Relaxed structures: Zr4Cr3N7

In Zr4Cr3N7, every Zr atom was replaced by Ti, Mo or Hf. Each began in the structure of Zr4Cr3N7, and the atoms and the lattice relaxed within its symmetry.

Ti4Cr3N7 (C2/m), held on the lattice of Zr4Cr3N7, spin-polarized, relaxed in PBEsol (VASP):
{"group": "C2/m", "cell": {"a": 9.681, "b": 4.443, "c": 6.978, "beta": 98.57}, "sites": [["Cr", "2b", 0, 0.5, 0], ["Cr", "4i", 0.1408, 0.5, 0.4269], ["N", "2a", 0, 0, 0], ["N", "4i", 0.0723, 0.5, 0.7118], ["N", "4i", 0.1441, 0, 0.4297], ["N", "4i", 0.2094, 0.5, 0.1487], ["Ti", "4i", 0.0806, 0, 0.7049], ["Ti", "4i", 0.2055, 0, 0.1607]]}
